Crystal record: Ni2CuIn (I4/mmm)

Ni2CuIn was derived from Pd2CuIn (I4/mmm) by replacing Pd by Ni.

The DFT code relaxed the cell in r2SCAN, with the DFT code's soft PAW datasets, plane waves to 500 eV, Gaussian smearing of 0.1 eV. A copy was also relaxed with the hybrid HSE06.

Computing times, on virtual CPUs of a shared AMD EPYC server
Method | k-points | One run
r2SCAN | 12×12×12 | 59 s on 1 CPU
r2SCAN+rVV10 | 12×12×12 | 77 s on 1 CPU
HSE12 | 10×10×10 | 51 s on 6 CPUs
HSE06 | 10×10×10 | 44 s on 6 CPUs
PBEsol+DMFT (w2dynamics) | 18×18×18 | not given
One run is the wall time to compute the 4-atom cell from scratch, at fixed geometry with those k-points, plus any analysis of its bands, orbitals and charges, which differs between methods. DMFT's k-points and times are for primitive cells, which can have fewer atoms, and one run covers its bands and all the iterations of its loop.

The properties listed below are for a state with no moment on Ni. The plasma energy is the unscreened one, from the bands' slopes on the Fermi surface, which was sampled on a fine grid of its own, and not on the k-mesh. It is not the plasmon's energy, which is shifted by transitions between bands. Among metals that have been measured, Drude fits to optical data mostly come within 10% of such values for simple and noble metals. They are up to about 40% lower for transition metals and their compounds, and lower still for strongly correlated ones. The mean over directions is a root mean square. The resistivity is only the part that phonons cause in a perfect, ordered crystal, by the Boltzmann equation with harmonic phonons and no thermal expansion. In tests, half of 74 compounds measured 1.1 to 2 times r2SCAN's value, or 1.2 to 2.1 times PBEsol's, in part from their defects. A quarter measured more, carbides often several times as much, and a few about a third less than was computed. The mean over directions is the inverse of the mean conductivity, and is near a polycrystal's value. HSE06 tends to make a metal's bands too wide and its moments too large, so a GGA is often nearer to measurement.

The crystal is tetragonal (I4/mmm). Its primitive cell in POSCAR format:
Ni2CuIn
1.0
-1.9351 1.9351 3.4463
1.9351 -1.9351 3.4463
1.9351 1.9351 -3.4463
Cu Ni In
1 2 1
Direct
0 0 0
0.75 0.25 0.5
0.25 0.75 0.5
0.5 0.5 0

At 0 K, r2SCAN finds no imaginary vibration in a supercell of 500 atoms.

Formation energy (eV/atom): r2SCAN gives −0.064, HSE06 gives −0.101
Volume per atom (Å³): r2SCAN gives 12.90, HSE06 gives 13.05
Resistivity from phonons at 300 K (mean over directions), in μΩ cm: r2SCAN gives 4.55
Drude plasma energy (mean over directions), in eV: r2SCAN gives 6.05

It has no band gap in r2SCAN, and the states at the Fermi level are mainly Ni d. It has none in HSE12 or HSE06 either. Dynamical mean-field theory (PBEsol+DMFT in w2dynamics; U = 8.5 eV and J = 0.93 eV on Ni d) describes the paramagnet at 600 K. Such results depend on U and J. The paramagnet is a Fermi liquid. It has a mass enhancement of 1.3 and no large unscreened d moment.